Relaxed structures: B4PAsSb2

One point defect at a time was put into B4PAsSb2: As-on-P antisite; Sb-on-P antisite. The perfect cell has 40 atoms. Its lattice was held, and the atoms relaxed.

B4PAsSb2 (I-42m), relaxed in HSE06 (VASP):
{"group": "I-42m", "cell": {"a": 4.924, "c": 9.932}, "sites": [["As", "2a", 0, 0, 0], ["B", "8i", 0.2389, 0.2389, 0.6114], ["P", "2b", 0, 0, 0.5], ["Sb", "4d", 0, 0.5, 0.25]]}

A neutral As-on-P antisite in B4PAsSb2 (I-42m), 40-atom cell, relaxed in HSE06 (VASP):
{"group": "I-4", "cell": {"a": 11.011, "c": 9.932}, "sites": [["As", "2a", 0, 0, 0], ["As", "2b", 0, 0, 0.5], ["As", "8g", 0.0995, 0.6984, 0.5004], ["B", "8g", 0.0425, 0.3481, 0.8895], ["B", "8g", 0.0497, 0.8502, 0.6162], ["B", "8g", 0.0523, 0.8437, 0.1114], ["B", "8g", 0.057, 0.3521, 0.3883], ["B", "8g", 0.2446, 0.7477, 0.8897], ["P", "8g", 0.1007, 0.7003, 0.0003], ["Sb", "2c", 0, 0.5, 0.25], ["Sb", "2d", 0, 0.5, 0.75], ["Sb", "8g", 0.1005, 0.2012, 0.7513], ["Sb", "8g", 0.1007, 0.2009, 0.2484]]}

A neutral As-on-P antisite in B4PAsSb2 (I-42m), 40-atom cell, relaxed in PBEsol (GPAW):
{"group": "I-4", "cell": {"a": 11.001, "c": 9.91}, "sites": [["As", "2c", 0, 0.5, 0.25], ["As", "2d", 0, 0.5, 0.75], ["As", "8g", 0.0995, 0.1983, 0.2504], ["B", "8g", 0.0423, 0.8481, 0.6394], ["B", "8g", 0.0497, 0.3501, 0.3666], ["B", "8g", 0.0523, 0.3436, 0.8615], ["B", "8g", 0.0572, 0.8521, 0.1381], ["B", "8g", 0.2445, 0.2477, 0.6396], ["P", "8g", 0.1007, 0.2003, 0.7503], ["Sb", "2a", 0, 0, 0], ["Sb", "2b", 0, 0, 0.5], ["Sb", "8g", 0.1006, 0.7012, 0.5014], ["Sb", "8g", 0.1007, 0.701, 0.9983]]}

A neutral As-on-P antisite in B4PAsSb2 (I-42m), 40-atom cell, relaxed in r2SCAN (VASP):
{"group": "I-4", "cell": {"a": 11.061, "c": 9.973}, "sites": [["As", "2a", 0, 0, 0], ["As", "2b", 0, 0, 0.5], ["As", "8g", 0.0995, 0.6984, 0.5004], ["B", "8g", 0.0423, 0.348, 0.8897], ["B", "8g", 0.0497, 0.8502, 0.6161], ["B", "8g", 0.0524, 0.8434, 0.1113], ["B", "8g", 0.0573, 0.3522, 0.3884], ["B", "8g", 0.2443, 0.7476, 0.8899], ["P", "8g", 0.1007, 0.7003, 0.0003], ["Sb", "2c", 0, 0.5, 0.25], ["Sb", "2d", 0, 0.5, 0.75], ["Sb", "8g", 0.1005, 0.2012, 0.7513], ["Sb", "8g", 0.1007, 0.2009, 0.2484]]}

A neutral Sb-on-P antisite in B4PAsSb2 (I-42m), 40-atom cell, relaxed in HSE06 (VASP):
{"group": "I-4", "cell": {"a": 11.011, "c": 9.932}, "sites": [["As", "2d", 0, 0.5, 0.75], ["As", "8g", 0.0987, 0.1955, 0.251], ["B", "8g", 0.0409, 0.8487, 0.6413], ["B", "8g", 0.0524, 0.3442, 0.8614], ["B", "8g", 0.0527, 0.34, 0.3736], ["B", "8g", 0.0577, 0.8518, 0.1377], ["B", "8g", 0.2467, 0.2475, 0.6417], ["P", "8g", 0.1019, 0.2008, 0.751], ["Sb", "2a", 0, 0, 0], ["Sb", "2b", 0, 0, 0.5], ["Sb", "2c", 0, 0.5, 0.25], ["Sb", "8g", 0.1013, 0.7032, 0.5036], ["Sb", "8g", 0.1019, 0.7023, 0.9958]]}

A neutral Sb-on-P antisite in B4PAsSb2 (I-42m), 40-atom cell, relaxed in PBEsol (GPAW):
{"group": "I-4", "cell": {"a": 11.001, "c": 9.91}, "sites": [["As", "2a", 0, 0, 0], ["As", "8g", 0.0986, 0.6955, 0.501], ["B", "8g", 0.0407, 0.3487, 0.8911], ["B", "8g", 0.0525, 0.8441, 0.1115], ["B", "8g", 0.0525, 0.8403, 0.6239], ["B", "8g", 0.0579, 0.3518, 0.3875], ["B", "8g", 0.2467, 0.7474, 0.8916], ["P", "8g", 0.102, 0.7008, 0.001], ["Sb", "2b", 0, 0, 0.5], ["Sb", "2c", 0, 0.5, 0.25], ["Sb", "2d", 0, 0.5, 0.75], ["Sb", "8g", 0.1015, 0.2032, 0.7537], ["Sb", "8g", 0.1018, 0.2024, 0.2457]]}

A neutral Sb-on-P antisite in B4PAsSb2 (I-42m), 40-atom cell, relaxed in r2SCAN (VASP):
{"group": "I-4", "cell": {"a": 11.061, "c": 9.973}, "sites": [["As", "2a", 0, 0, 0], ["As", "8g", 0.0987, 0.6955, 0.5011], ["B", "8g", 0.0407, 0.3486, 0.8915], ["B", "8g", 0.0525, 0.844, 0.1113], ["B", "8g", 0.0527, 0.8399, 0.6236], ["B", "8g", 0.058, 0.3519, 0.3878], ["B", "8g", 0.2464, 0.7475, 0.8919], ["P", "8g", 0.1019, 0.7008, 0.001], ["Sb", "2b", 0, 0, 0.5], ["Sb", "2c", 0, 0.5, 0.25], ["Sb", "2d", 0, 0.5, 0.75], ["Sb", "8g", 0.1013, 0.2033, 0.7536], ["Sb", "8g", 0.1019, 0.2024, 0.2459]]}

A neutral Sb-on-P antisite in B4PAsSb2 (I-42m), 40-atom cell, relaxed in LDA (VASP):
{"group": "I-4", "cell": {"a": 10.96, "c": 9.883}, "sites": [["As", "2a", 0, 0, 0], ["As", "8g", 0.0986, 0.6953, 0.501], ["B", "8g", 0.0405, 0.3487, 0.8919], ["B", "8g", 0.0525, 0.8442, 0.1108], ["B", "8g", 0.0527, 0.8397, 0.6236], ["B", "8g", 0.0579, 0.3518, 0.3882], ["B", "8g", 0.2468, 0.7475, 0.8924], ["P", "8g", 0.1021, 0.7009, 0.001], ["Sb", "2b", 0, 0, 0.5], ["Sb", "2c", 0, 0.5, 0.25], ["Sb", "2d", 0, 0.5, 0.75], ["Sb", "8g", 0.1016, 0.2033, 0.7538], ["Sb", "8g", 0.1018, 0.2024, 0.2456]]}
